Relaxed structures from a DFT study of interstitial As in BeO (P63mc)

They can include metastable forms and reference structures, such as a clean host or a free molecule. Learned potentials proposed many of the starting structures, and made any amorphous part.

A periodic cell (AsBe52O52, charge +4, net moment 1 μB), relaxed in HSE06:
105
Lattice="6.7271 6.991 0 -2.6908 9.3213 0 4.0363 2.3303 8.741" pbc="T T T"
O -1.399 8.299 1.544
O 0.185 11.039 1.547
O 1.331 3.882 1.639
O 4.039 3.939 1.643
O -0.01 6.168 1.618
O 2.66 6.238 1.637
O 5.372 6.249 1.638
O 1.271 8.577 1.636
O 3.976 8.561 1.639
O 6.541 8.662 1.585
O 2.719 10.898 1.624
O 5.355 10.9 1.637
O 3.992 13.188 1.642
As -1.37 10.11 1.689
Be 0.035 7.631 2.082
Be 1.476 10.12 2.075
Be 2.711 3.266 2.198
Be 1.342 5.444 2.168
Be 4.006 5.478 2.166
Be 2.668 7.767 2.166
Be 5.233 7.757 2.212
Be 4.038 10.111 2.17
Be 6.68 10.243 2.216
Be 2.667 12.441 2.167
Be 5.341 12.428 2.165
Be 3.905 14.671 2.198
Be -0.037 9.345 3.534
O 2.664 3.169 3.83
O 1.313 5.47 3.817
O 4.013 5.463 3.816
O 2.698 7.764 3.818
O 5.38 7.785 3.823
O -0.033 7.853 3.8
O 1.26 10.081 3.8
O 4.007 10.104 3.82
O 6.712 10.11 3.826
O 5.359 12.449 3.819
O 3.979 14.75 3.829
O 2.651 12.422 3.851
O 8.126 7.742 4.015
Be 4.007 3.946 4.343
Be 2.708 10.877 4.344
Be 4.019 13.195 4.34
Be 1.3 3.938 4.38
Be 2.676 6.208 4.365
Be 5.325 6.236 4.373
Be 4.037 8.555 4.372
Be 6.65 8.598 4.42
Be 5.353 10.888 4.362
Be 6.701 13.155 4.38
Be 1.487 8.436 4.49
Be -0.038 11.1 4.526
Be 5.181 15.452 4.53
O 4.011 3.906 6.018
O 2.665 6.233 5.999
O 5.357 6.235 6
O 1.327 8.548 6.028
O 4.013 8.552 6.001
O 6.7 8.566 6.023
O 2.655 10.878 5.996
O 5.358 10.888 5.992
O 8.043 10.899 6.006
O 4.003 13.211 6.016
O 6.702 13.228 5.99
O 9.4 8.59 6.063
O 5.34 15.528 6.067
Be 2.657 12.438 6.168
Be 4.01 5.489 6.522
Be 5.358 7.783 6.549
Be 1.303 10.1 6.549
Be 4.04 10.089 6.509
Be 6.703 10.12 6.548
Be 5.379 12.425 6.511
Be 8.056 12.449 6.54
Be 2.639 3.153 6.565
Be 2.689 7.766 6.568
Be 8.028 7.792 6.58
Be 3.977 14.784 6.56
Be 6.699 14.753 6.575
O 4.012 5.481 8.166
O 6.702 5.479 8.176
O 2.664 7.784 8.197
O 5.365 7.776 8.188
O 8.046 7.794 8.204
O 4.026 10.09 8.156
O 6.694 10.116 8.194
O 9.37 10.121 8.186
O 5.387 12.434 8.16
O 8.06 12.443 8.186
O 6.697 14.766 8.199
O 8.021 17.082 8.168
Be 3.868 3.995 8.599
Be 2.659 10.708 8.589
O 2.671 12.438 8.6
Be 4.164 13.309 8.587
Be 5.359 6.249 8.714
Be 4.026 8.514 8.694
Be 6.697 8.563 8.723
Be 9.374 8.561 8.716
Be 5.364 10.878 8.668
Be 8.013 10.899 8.721
Be 6.747 13.224 8.697
Be 9.382 13.239 8.719
Be 8.034 15.52 8.723
Be 5.374 15.581 8.723

A periodic cell (AsBe52O52, charge +3), relaxed in HSE06:
105
Lattice="6.7271 6.991 0 -2.6908 9.3213 0 4.0363 2.3303 8.741" pbc="T T T"
O -1.443 8.187 1.449
O 0.264 11.133 1.457
O 1.346 3.89 1.644
O 4.057 3.971 1.646
O -0.001 6.153 1.62
O 2.661 6.244 1.638
O 5.378 6.243 1.64
O 1.27 8.577 1.603
O 4.005 8.554 1.645
O 6.649 8.605 1.628
O 2.737 10.88 1.628
O 5.381 10.87 1.641
O 3.984 13.147 1.646
As -1.229 10.027 1.717
Be -0.005 7.636 2.061
Be 1.45 10.145 2.055
Be 2.733 3.257 2.173
Be 1.345 5.443 2.168
Be 4.015 5.494 2.166
Be 2.663 7.778 2.156
Be 5.284 7.753 2.214
Be 4.051 10.1 2.171
Be 6.717 10.202 2.221
Be 2.662 12.43 2.163
Be 5.349 12.41 2.159
Be 3.925 14.655 2.17
Be -0.189 9.434 3.453
O 2.655 3.164 3.829
O 1.305 5.48 3.819
O 4.002 5.472 3.819
O 2.664 7.786 3.81
O 5.37 7.788 3.831
O -0.076 7.894 3.772
O 1.204 10.095 3.777
O 3.996 10.107 3.82
O 6.709 10.113 3.837
O 2.641 12.425 3.849
O 5.354 12.449 3.814
O 3.98 14.761 3.825
O 8.073 7.773 4.214
Be 3.993 3.947 4.338
Be 2.682 10.876 4.33
Be 4.016 13.207 4.33
Be 1.298 3.939 4.379
Be 2.663 6.229 4.362
Be 5.323 6.241 4.368
Be 1.411 8.486 4.432
Be 4.019 8.554 4.364
Be 6.664 8.588 4.448
Be 5.353 10.886 4.358
Be 6.69 13.175 4.366
Be 2.614 1.775 4.567
Be 5.173 15.485 4.564
O 4.015 3.912 6.017
O 2.666 6.233 6.001
O 5.351 6.239 5.998
O 1.309 8.551 6.002
O 4 8.55 5.994
O 2.649 10.878 5.984
O 5.355 10.892 5.987
O 8.049 10.901 6.014
O 3.998 13.211 6.008
O 6.703 13.229 5.979
O 6.669 8.583 6.066
O 9.411 8.614 6.103
O 5.335 15.509 6.102
Be 2.656 12.435 6.174
Be 4.013 5.484 6.532
Be 1.295 10.096 6.543
Be 4.036 10.089 6.5
Be 5.377 12.428 6.505
Be 8.056 12.45 6.54
Be 2.655 3.164 6.592
Be 2.672 7.772 6.552
Be 5.344 7.788 6.559
Be 8.022 7.799 6.579
Be 6.7 10.126 6.56
Be 3.969 14.785 6.564
Be 6.695 14.752 6.575
O 4.034 10.075 8.133
O 5.401 12.436 8.137
O 8.008 17.059 8.145
O 4.024 5.46 8.182
O 6.698 5.498 8.159
O 2.663 7.775 8.193
O 5.36 7.773 8.196
O 8.047 7.802 8.209
O 6.706 10.123 8.201
O 9.4 10.129 8.213
O 8.069 12.441 8.187
O 6.697 14.757 8.202
Be 2.651 10.674 8.59
O 2.718 12.41 8.6
Be 4.187 13.333 8.595
Be 3.928 3.966 8.663
Be 5.363 6.245 8.723
Be 4.025 8.511 8.696
Be 6.698 8.567 8.725
Be 9.385 8.559 8.719
Be 5.363 10.881 8.663
Be 8.034 10.898 8.732
Be 6.751 13.215 8.7
Be 9.396 13.224 8.723
Be 8.032 15.508 8.727
Be 5.374 15.587 8.724

A periodic cell (AsBe52O52, charge +2, net moment 1 μB), relaxed in HSE06:
105
Lattice="6.7271 6.991 0 -2.6908 9.3213 0 4.0363 2.3303 8.741" pbc="T T T"
Be 1.375 3.902 0.006
Be 0.01 6.213 0.005
Be 2.689 6.206 0.005
Be 1.317 8.54 0.011
Be 0.04 10.856 0.006
Be 1.344 13.182 0.015
Be 5.376 9.084 1.229
O 0.298 1.843 1.412
O 3.834 8.745 1.492
O 5.352 5.864 1.619
O -1.35 8.514 1.643
O 5.395 10.71 1.613
O 4.015 3.827 1.669
O 1.426 3.973 1.67
O 0.001 6.185 1.661
O 2.725 6.243 1.665
O 1.312 8.532 1.661
O 0.037 10.85 1.662
O 2.645 10.918 1.662
O 4.08 13.098 1.656
Be 2.709 3.076 2.202
Be 3.946 5.317 2.22
Be 1.377 5.484 2.206
Be 0.004 7.746 2.194
Be 2.662 7.793 2.173
Be -1.256 10.085 2.18
Be 1.339 10.085 2.203
Be 6.909 10.209 2.235
Be 2.671 12.419 2.21
Be 5.414 12.39 2.194
Be 4.133 14.581 2.207
Be 3.881 10.167 2.251
As 5.765 7.404 2.482
O -0.008 7.748 3.838
O 2.699 7.768 3.828
O 4.029 10.067 3.848
O 6.746 10.058 3.845
O 5.396 12.375 3.82
O 2.692 3.086 3.86
O 1.356 5.431 3.852
O 4.04 5.403 3.869
O 8.08 7.762 3.859
O 1.343 10.082 3.853
O 2.692 12.406 3.859
O 4.038 14.705 3.864
O 5.332 7.671 4.206
Be 4.033 3.84 4.397
Be 1.372 3.885 4.398
Be 2.689 6.216 4.378
Be 1.331 8.531 4.377
Be 5.382 10.846 4.386
Be 0.018 10.866 4.403
Be 2.675 10.857 4.398
Be 4.053 13.143 4.392
Be 6.729 13.19 4.374
Be 5.394 15.509 4.4
Be 3.957 8.552 4.473
Be 6.81 8.561 4.511
Be 5.374 6.043 4.56
O 2.694 6.223 6.012
O 1.337 8.536 6.023
O 2.692 10.853 6.024
O 5.381 10.855 6.015
O 8.078 10.868 6.048
O 4.057 13.178 6.021
O 6.722 13.198 6.011
O 5.38 15.525 6.036
O 4.035 3.864 6.054
O 5.397 6.151 6.118
O 4.015 8.546 6.082
O 6.748 8.539 6.083
O 9.419 8.549 6.064
Be 4.022 5.435 6.549
Be 2.725 12.395 6.529
Be 8.068 12.447 6.516
Be 2.691 3.108 6.556
Be 8.082 7.745 6.589
Be 2.675 7.775 6.562
Be 5.379 7.75 6.593
Be 1.351 10.083 6.56
Be 4.035 10.093 6.581
Be 6.708 10.09 6.558
Be 5.396 12.409 6.558
Be 4.063 14.718 6.602
Be 6.725 14.749 6.558
O 6.737 5.414 8.236
O 4.034 5.484 8.156
O 2.689 7.78 8.21
O 5.389 7.767 8.227
O 8.067 7.756 8.219
O 4.034 10.087 8.22
O 6.678 10.076 8.18
O 2.755 12.39 8.159
O 5.404 12.414 8.21
O 8.072 12.461 8.157
O 6.725 14.76 8.212
O 8.072 17.081 8.21
O 9.427 10.161 8.351
Be 4.213 3.934 8.562
Be 7.912 10.912 8.609
Be 9.417 13.253 8.618
Be 9.41 8.485 8.704
Be 2.7 10.849 8.725
Be 6.714 13.221 8.74
Be 8.069 15.517 8.736

A periodic cell (AsBe52O52, charge +1), relaxed in HSE06:
105
Lattice="6.7271 6.991 0 -2.6908 9.3213 0 4.0363 2.3303 8.741" pbc="T T T"
Be 1.363 3.909 0.009
Be 0.007 6.213 0.005
Be 2.686 6.213 0.005
Be 1.303 8.543 0.014
Be 0.019 10.851 0.03
Be 2.668 10.912 0.007
Be 1.334 13.187 0.029
Be 4.038 13.194 0.014
Be 5.273 8.657 1.175
O 0.251 1.858 1.379
O 3.748 8.799 1.423
O 5.366 5.821 1.602
O -1.294 8.461 1.623
O 5.38 10.807 1.622
O 3.992 3.825 1.678
O 1.405 3.967 1.67
O 0.018 6.184 1.658
O 2.73 6.249 1.658
O 1.311 8.534 1.66
O 0.006 10.835 1.681
O 2.635 10.943 1.663
O 4.085 13.107 1.666
Be 2.681 3.065 2.206
Be 3.97 5.333 2.211
Be 1.381 5.477 2.198
Be 0.022 7.734 2.191
Be 2.677 7.81 2.157
Be -1.317 10.027 2.231
Be 1.334 10.092 2.202
Be 3.931 10.19 2.194
Be 6.825 10.203 2.178
Be 2.673 12.436 2.211
Be 5.416 12.382 2.189
Be 4.139 14.604 2.223
As 5.877 7.37 2.51
O 1.364 5.431 3.848
O 0.009 7.744 3.845
O 2.71 7.774 3.818
O 6.75 10.047 3.833
O 4.041 10.068 3.826
O 5.407 12.375 3.83
O 2.7 3.089 3.869
O 4.052 5.407 3.87
O 8.144 7.759 3.935
O 1.361 10.085 3.858
O 2.697 12.41 3.865
O 4.064 14.671 3.908
O 5.347 7.689 4.218
Be 1.368 3.878 4.379
Be 4.038 3.851 4.396
Be 2.702 6.222 4.364
Be 1.346 8.532 4.372
Be 3.982 8.55 4.447
Be 5.391 10.838 4.365
Be 0.044 10.869 4.421
Be 2.695 10.855 4.381
Be 4.066 13.135 4.404
Be 6.734 13.189 4.371
Be 5.409 15.502 4.419
Be 6.828 8.549 4.511
Be 5.394 6.061 4.552
O 2.697 6.233 5.996
O 1.341 8.54 6.024
O 2.698 10.856 6.018
O 5.381 10.859 6.005
O 8.076 10.875 6.044
O 4.056 13.172 6.038
O 6.719 13.205 6.009
O 4.032 3.87 6.061
O 5.406 6.153 6.117
O 6.757 8.544 6.09
O 4.016 8.55 6.074
O 9.434 8.563 6.089
O 5.386 15.522 6.058
Be 4.022 5.452 6.546
Be 6.702 10.093 6.546
Be 2.722 12.395 6.538
Be 8.071 12.466 6.506
Be 2.686 3.121 6.558
Be 8.089 7.749 6.593
Be 2.68 7.777 6.568
Be 5.382 7.755 6.582
Be 1.36 10.087 6.567
Be 4.038 10.093 6.571
Be 5.394 12.41 6.561
Be 4.064 14.715 6.611
Be 6.73 14.754 6.568
O 4.032 5.51 8.138
O 8.055 12.501 8.13
O 6.729 5.412 8.246
O 2.688 7.784 8.211
O 5.39 7.772 8.219
O 8.059 7.758 8.219
O 4.035 10.088 8.203
O 6.652 10.08 8.159
O 2.74 12.391 8.162
O 5.395 12.42 8.216
O 6.72 14.776 8.219
O 8.075 17.086 8.207
O 9.396 10.174 8.382
Be 4.215 3.981 8.572
Be 7.831 10.987 8.58
Be 9.404 8.466 8.731
Be 2.707 10.843 8.733
Be 9.413 13.246 8.684

A periodic cell (AsBe52O52, net moment 1 μB), relaxed in HSE06:
105
Lattice="6.7271 6.991 0 -2.6908 9.3213 0 4.0363 2.3303 8.741" pbc="T T T"
Be -1.346 8.549 0.005
Be 1.334 8.55 0
Be 0.037 10.859 0.005
Be 5.384 10.869 0.015
Be 4.044 13.189 0.015
O 5.33 6.031 1.448
Be 5.141 7.62 1.411
O 3.863 8.586 1.447
O 6.951 8.658 1.53
O 1.405 3.936 1.627
O 0.007 6.213 1.64
O 2.702 6.224 1.613
O 1.306 8.55 1.64
O 0.075 10.869 1.642
O 2.727 10.878 1.648
O 1.357 13.165 1.637
O -1.372 8.554 1.652
O 5.403 10.854 1.662
O 4.052 13.198 1.659
Be 4.016 5.379 2.149
Be 2.634 7.775 2.147
Be 2.717 3.1 2.169
Be 1.37 5.466 2.169
Be -0.024 7.763 2.17
Be -1.246 10.11 2.168
Be 1.39 10.098 2.183
Be 4.053 10.065 2.172
Be 6.814 10.165 2.157
Be 2.712 12.418 2.183
Be 5.396 12.423 2.179
Be 4.005 14.761 2.173
As 5.76 7.981 3.27
O 2.73 3.097 3.836
O 4.01 5.332 3.803
O 1.395 5.504 3.828
O -0.034 7.762 3.818
O 2.591 7.799 3.796
O 1.425 10.103 3.839
O 6.883 10.284 3.845
O 2.72 12.419 3.838
O 5.399 12.427 3.825
O 4.06 10.068 3.856
O 4.004 14.753 3.854
O 5.615 17.1 3.85
Be 4.045 3.834 4.367
Be 1.452 3.995 4.379
Be 2.736 6.258 4.359
Be 1.287 8.544 4.351
Be 7.149 8.781 4.44
Be 0.137 10.885 4.388
Be 2.738 10.887 4.375
Be 5.431 10.877 4.367
Be 4.07 13.184 4.372
Be 6.743 13.213 4.352
Be 5.382 15.544 4.369
Be 5.287 5.953 4.567
Be 3.763 8.592 4.572
O 4.807 7.438 4.658
O 4.026 3.854 6.041
O 2.72 6.239 6.02
O 1.309 8.541 6.007
O 9.441 8.549 6.049
O 6.778 8.566 5.986
O 2.69 10.907 6.016
O 5.393 10.87 6.01
O 8.113 10.893 6.044
O 4.078 13.162 6.017
O 6.742 13.205 6.001
O 5.378 15.515 6.011
O 5.421 6 6.178
O 3.87 8.675 6.189
Be 5.319 7.729 6.321
Be 8.067 7.737 6.531
Be 1.374 10.086 6.535
Be 6.721 10.098 6.53
Be 2.711 12.43 6.546
Be 5.415 12.411 6.545
Be 8.095 12.463 6.528
Be 6.721 14.755 6.546
Be 2.703 3.097 6.565
Be 4.023 5.401 6.607
Be 2.638 7.781 6.622
Be 4.016 10.164 6.616
Be 4.084 14.685 6.61
O 8.041 7.724 8.143
O 6.688 10.082 8.142
O 4.022 5.446 8.215
O 6.759 5.403 8.237
O 2.673 7.75 8.248
O 5.372 7.763 8.156
O 4.033 10.129 8.245
O 2.726 12.42 8.179
O 5.413 12.423 8.198
O 8.075 12.463 8.159
O 6.734 14.758 8.201
O 8.108 17.057 8.164
O 9.413 10.081 8.309
Be 9.414 8.397 8.608
Be 7.956 10.936 8.606
Be 4.135 3.925 8.706
Be 5.403 6.235 8.703
Be 4.049 8.538 8.712
Be 6.698 8.524 8.679
Be 6.738 13.216 8.736
Be 5.386 15.507 8.739

A periodic cell (AsBe52O52, charge -1), relaxed in HSE06:
105
Lattice="6.7271 6.991 0 -2.6908 9.3213 0 4.0363 2.3303 8.741" pbc="T T T"
Be 1.335 8.549 0.001
Be -1.351 8.552 0.013
Be 0.033 10.856 0.017
Be 2.71 10.882 0.007
Be 5.387 10.868 0.016
Be 4.043 13.195 0.025
O 5.306 6.013 1.412
O 3.833 8.576 1.411
Be 5.097 7.599 1.471
O 6.946 8.652 1.527
O 1.396 3.925 1.634
O 0.005 6.212 1.643
O 2.692 6.217 1.604
O 1.297 8.55 1.637
O 0.066 10.863 1.65
O 1.352 13.154 1.632
O -1.374 8.551 1.653
O 2.731 10.871 1.651
O 5.402 10.854 1.658
O 4.049 13.203 1.661
Be 4.014 5.371 2.138
Be 2.627 7.776 2.137
Be 2.711 3.094 2.172
Be 1.367 5.458 2.171
Be -0.031 7.764 2.172
Be 4.086 10.023 2.206
Be -1.287 10.105 2.193
Be 1.388 10.101 2.186
Be 6.789 10.13 2.183
Be 2.718 12.413 2.186
Be 5.391 12.422 2.182
Be 3.985 14.806 2.209
As 5.732 7.952 3.288
O 2.742 3.108 3.839
O 4.029 5.336 3.78
O 1.417 5.516 3.831
O -0.025 7.765 3.818
O 2.591 7.822 3.775
O 1.42 10.113 3.842
O 2.716 12.426 3.84
O 5.421 12.41 3.827
O 4.022 10.138 3.877
O 6.908 10.29 3.86
O 4.055 14.669 3.874
O 5.63 17.11 3.865
Be 1.294 8.554 4.345
Be 6.755 13.213 4.348
Be 4.058 3.852 4.361
Be 1.465 4.003 4.38
Be 2.778 6.287 4.354
Be 7.117 8.763 4.423
Be 0.137 10.896 4.39
Be 2.723 10.908 4.384
Be 5.436 10.859 4.361
Be 4.088 13.155 4.38
Be 5.373 15.543 4.361
Be 5.34 5.996 4.508
Be 3.805 8.62 4.529
O 4.73 7.408 4.716
O 4.031 3.863 6.036
O 2.73 6.247 6.02
O 1.31 8.546 6.005
O 6.772 8.562 5.983
O 2.678 10.923 6.027
O 5.398 10.873 6.014
O 8.119 10.898 6.046
O 4.089 13.145 6.031
O 6.75 13.206 6.002
O 5.387 15.511 6.013
O 9.44 8.554 6.052
O 5.452 5.986 6.171
O 3.861 8.711 6.193
Be 5.301 7.72 6.27
Be 8.06 7.735 6.52
Be 1.373 10.092 6.536
Be 6.72 10.092 6.519
Be 5.425 12.407 6.55
Be 8.108 12.468 6.525
Be 6.727 14.756 6.545
Be 2.708 3.104 6.566
Be 4.045 5.408 6.594
Be 2.649 7.797 6.613
Be 4.012 10.181 6.618
Be 2.71 12.438 6.553
Be 4.095 14.675 6.609
O 8.032 7.718 8.129
O 6.683 10.075 8.128
O 4.024 5.445 8.209
O 6.761 5.397 8.242
O 2.672 7.754 8.247
O 5.363 7.757 8.166
O 2.723 12.422 8.183
O 5.417 12.422 8.204
O 8.079 12.464 8.153
O 6.737 14.757 8.202
O 8.107 17.058 8.16
O 4.031 10.137 8.25
O 9.413 10.082 8.281
Be 9.406 8.406 8.593
Be 7.96 10.927 8.59
Be 4.122 3.922 8.714
Be 5.398 6.231 8.71
Be 4.048 8.539 8.711
Be 6.689 8.517 8.669
Be 5.385 15.505 8.738

A periodic cell (AsBe52O52, charge -2, net moment 1 μB), relaxed in HSE06:
105
Lattice="6.7271 6.991 0 -2.6908 9.3213 0 4.0363 2.3303 8.741" pbc="T T T"
Be -1.345 8.566 0.003
Be 1.352 8.562 0.004
Be 0.031 10.86 0.008
Be 4.056 13.204 0.001
O 5.388 6.112 1.449
O 3.96 8.583 1.461
O 6.836 8.597 1.459
O 1.384 3.904 1.622
O 0.02 6.223 1.632
O 2.711 6.222 1.595
Be 5.357 7.742 1.649
O -1.361 8.557 1.645
O 1.328 8.566 1.622
O 0.024 10.865 1.641
O 2.705 10.88 1.633
O 5.404 10.859 1.638
O 1.371 13.173 1.613
O 4.058 13.193 1.636
Be 4.059 5.418 2.132
Be 2.689 7.788 2.14
Be 2.712 3.107 2.16
Be 1.388 5.461 2.186
Be -0.005 7.774 2.168
Be -1.343 10.11 2.18
Be 1.366 10.106 2.179
Be 4.055 10.072 2.189
Be 6.769 10.097 2.16
Be 2.715 12.423 2.176
Be 5.413 12.417 2.172
Be 4.021 14.761 2.193
As 5.546 7.844 3.587
O 4.042 5.274 3.724
O 2.55 7.865 3.732
O 2.717 3.093 3.817
O 1.407 5.498 3.82
O -0.024 7.771 3.81
O 8.242 7.781 3.839
O 1.38 10.13 3.824
O 3.997 10.207 3.827
O 6.868 10.222 3.827
O 2.711 12.427 3.818
O 5.441 12.393 3.81
O 4.107 14.619 3.827
Be 4.045 3.844 4.329
Be 1.29 8.564 4.327
Be 5.416 10.84 4.348
Be 6.777 13.205 4.335
Be 1.429 3.99 4.352
Be 2.931 6.368 4.442
Be 0.083 10.887 4.364
Be 2.704 10.918 4.361
Be 4.103 13.137 4.354
Be 5.357 15.525 4.354
Be 5.345 5.995 4.516
Be 3.837 8.6 4.523
Be 7.043 8.721 4.485
O 4.26 7.11 5.041
O 4.027 3.881 6.001
O 9.435 8.547 6.02
O 1.328 8.556 5.994
O 5.411 10.883 6.012
O 8.084 10.876 6.019
O 2.666 10.953 6.008
O 4.108 13.127 6.01
O 6.733 13.206 5.998
O 5.423 15.511 6.012
O 2.607 6.187 6.122
O 6.786 8.56 6.066
O 5.555 5.937 6.192
O 3.879 8.81 6.206
Be 5.254 7.681 6.302
Be 2.697 3.111 6.526
Be 8.076 7.735 6.542
Be 1.374 10.105 6.519
Be 6.721 10.087 6.545
Be 5.429 12.406 6.536
Be 2.706 12.463 6.519
Be 6.755 14.754 6.53
Be 4.054 5.438 6.558
Be 2.675 7.803 6.591
Be 4.016 10.244 6.62
Be 8.052 12.427 6.55
Be 4.165 14.649 6.615
O 4.038 5.457 8.185
O 8.069 7.729 8.158
O 2.687 7.769 8.238
O 5.368 7.756 8.163
O 6.703 10.091 8.164
O 9.426 10.094 8.181
O 2.728 12.436 8.156
O 5.414 12.431 8.197
O 8.059 12.442 8.182
O 6.757 14.757 8.189
O 8.113 17.075 8.153
O 6.793 5.396 8.251
O 4.041 10.165 8.259
Be 4.102 3.921 8.634
Be 9.428 8.474 8.619
Be 8.018 10.901 8.634
Be 5.409 6.226 8.695
Be 6.707 8.524 8.678
Be 4.058 8.554 8.703
Be 6.743 13.211 8.738
Be 9.422 13.201 8.726
Be 5.412 15.513 8.737

A periodic cell (AsBe52O52, charge -3), relaxed in HSE06:
105
Lattice="6.7271 6.991 0 -2.6908 9.3213 0 4.0363 2.3303 8.741" pbc="T T T"
Be 1.362 8.564 0.027
Be 0.053 10.882 0.003
O 5.415 6.154 1.508
O -0.041 6.294 1.532
O 3.998 8.606 1.495
O 6.81 8.592 1.535
O 1.396 3.868 1.56
O 4.067 3.885 1.62
O 2.737 6.23 1.611
O -1.343 8.586 1.638
O 0.044 10.886 1.638
O 2.717 10.903 1.609
O 5.423 10.888 1.603
O 4.047 13.21 1.617
O 1.356 8.575 1.657
Be 5.389 7.78 1.844
Be 1.317 5.462 2.025
Be 4.071 10.118 2.143
Be 5.416 12.441 2.144
Be 2.713 3.137 2.171
Be 4.072 5.455 2.175
Be 0.008 7.791 2.16
Be 2.723 7.768 2.193
Be -1.33 10.137 2.189
Be 1.38 10.121 2.18
Be 6.794 10.128 2.197
Be 2.709 12.45 2.171
Be 4.053 14.766 2.161
O 1.081 5.454 3.479
O 2.734 3.132 3.811
O 4.134 5.349 3.785
O -0.002 7.804 3.799
O 2.617 7.829 3.837
As 5.405 7.787 3.831
O 8.229 7.805 3.83
O 1.394 10.137 3.826
O 6.854 10.215 3.84
O 3.998 10.255 3.778
O 5.37 12.413 3.784
O 2.699 12.464 3.816
O 4.165 14.638 3.79
Be 5.459 10.873 4.339
Be 6.743 13.207 4.258
Be 5.409 15.558 4.349
Be 4.017 3.897 4.388
Be 1.527 4.236 4.379
Be 5.517 5.901 4.441
Be 1.323 8.547 4.353
Be 0.073 10.921 4.361
Be 2.695 10.964 4.353
Be 4.096 13.142 4.35
Be 7.008 8.747 4.481
Be 3.82 8.805 4.456
Be 3.07 6.38 4.634
O 2.25 5.321 5.332
O 4.071 3.841 6.043
O 5.62 5.926 6.038
O 1.374 8.555 6.007
O 3.951 8.936 6.048
O 5.424 10.912 6.01
O 2.671 10.973 6.004
O 4.118 13.129 6.011
O 6.724 13.201 5.974
O 5.469 15.513 6.001
O 6.762 17.847 6.014
O 3.61 6.805 6.105
Be 5.135 7.601 6.122
O 6.762 8.487 6.093
O 7.962 10.626 6.222
Be 7.992 12.223 6.438
Be 1.375 10.12 6.522
Be 5.448 12.416 6.529
Be 2.716 12.467 6.543
Be 6.796 14.735 6.518
Be 2.675 3.087 6.555
Be 4.162 5.431 6.55
Be 8.074 7.74 6.551
Be 2.814 7.99 6.601
Be 6.652 9.971 6.615
Be 4.05 10.315 6.58
Be 4.202 14.666 6.572
O 8.113 12.455 8.115
O 4.07 5.426 8.179
O 6.811 5.412 8.206
O 8.096 7.743 8.181
O 2.694 7.82 8.21
O 5.367 7.758 8.214
O 6.672 10.073 8.244
O 9.458 10.085 8.214
O 4.05 10.193 8.217
O 5.437 12.438 8.2
O 2.746 12.451 8.187
O 6.772 14.764 8.179
O 8.12 17.097 8.164
Be 8.049 10.886 8.628
Be 4.095 3.911 8.686
Be 5.416 6.225 8.677
Be 6.709 8.516 8.703
Be 9.44 8.511 8.667
Be 4.065 8.584 8.673
Be 2.709 10.913 8.74
Be 6.782 13.217 8.702
Be 9.462 13.222 8.669
Be 5.424 15.532 8.731
Be 8.099 15.552 8.728

A periodic cell (AsBe52O52, charge -2, net moment 1 μB), relaxed in HSE06:
105
Lattice="6.7271 6.991 0 -2.6908 9.3213 0 4.0363 2.3303 8.741" pbc="T T T"
Be 1.368 8.566 0.018
Be 0.051 10.877 0.007
O 5.411 6.163 1.508
O -0.022 6.272 1.548
O 3.99 8.599 1.487
O 6.799 8.571 1.516
O 1.377 3.856 1.555
O 4.058 3.896 1.634
O 2.713 6.217 1.617
O -1.337 8.578 1.639
O 0.036 10.886 1.647
O 2.708 10.906 1.606
O 5.401 10.883 1.585
O 4.046 13.215 1.619
O 1.361 8.569 1.653
Be 5.395 7.787 1.792
Be 1.304 5.423 2.072
Be 4.052 10.12 2.134
Be 5.408 12.431 2.139
Be 2.699 3.141 2.174
Be 4.07 5.46 2.167
Be 0.016 7.78 2.156
Be 2.712 7.766 2.18
Be -1.328 10.128 2.168
Be 1.377 10.119 2.175
Be 6.755 10.102 2.161
Be 2.707 12.454 2.167
Be 4.059 14.763 2.156
O 1.043 5.333 3.535
O 2.728 3.155 3.829
O 4.178 5.42 3.8
O 0.017 7.779 3.798
O 2.642 7.824 3.841
As 5.371 7.774 3.795
O 8.203 7.797 3.829
O 6.685 10.04 3.775
O 1.38 10.132 3.824
O 3.969 10.251 3.776
O 5.358 12.398 3.778
O 2.692 12.478 3.813
O 4.182 14.642 3.796
Be 5.419 10.862 4.324
Be 4.098 13.136 4.348
Be 6.73 13.175 4.271
Be 4.044 3.919 4.385
Be 1.33 8.54 4.354
Be 0.079 10.921 4.359
Be 2.676 10.972 4.352
Be 5.437 15.533 4.354
Be 1.636 4.269 4.501
Be 5.59 5.895 4.501
Be 7.083 8.729 4.52
Be 3.811 8.837 4.49
Be 3.115 6.433 4.672
O 2.295 5.394 5.378
O 4.075 3.854 6.034
O 1.386 8.555 6.005
O 5.424 10.922 5.997
O 2.664 10.981 6
O 4.117 13.135 6.006
O 6.722 13.202 5.973
O 5.484 15.511 6.001
O 6.754 17.849 6.008
O 5.646 5.948 6.065
O 3.666 6.847 6.134
O 6.752 8.48 6.063
O 3.968 8.959 6.064
O 7.963 10.642 6.111
Be 5.153 7.62 6.36
Be 7.985 12.258 6.447
Be 2.679 3.089 6.542
Be 1.375 10.124 6.521
Be 5.444 12.421 6.53
Be 2.719 12.472 6.541
Be 6.806 14.736 6.523
Be 4.161 5.439 6.552
Be 8.08 7.728 6.552
Be 2.821 8.015 6.615
Be 6.65 9.992 6.578
Be 4.047 10.34 6.59
Be 4.221 14.658 6.588
O 8.105 12.449 8.103
O 4.064 5.425 8.176
O 6.813 5.41 8.218
O 8.085 7.744 8.177
O 2.693 7.827 8.217
O 5.361 7.752 8.153
O 6.685 10.073 8.208
O 9.44 10.089 8.192
O 4.052 10.191 8.227
O 2.744 12.449 8.182
O 5.433 12.436 8.199
O 6.769 14.768 8.182
O 8.113 17.102 8.161
Be 8.043 10.891 8.626
Be 4.092 3.905 8.664
Be 5.414 6.207 8.678
Be 6.709 8.519 8.698
Be 9.435 8.51 8.657
Be 4.056 8.589 8.686
Be 2.707 10.912 8.738
Be 6.773 13.22 8.7
Be 9.452 13.224 8.664
Be 5.422 15.531 8.74
Be 8.094 15.557 8.729
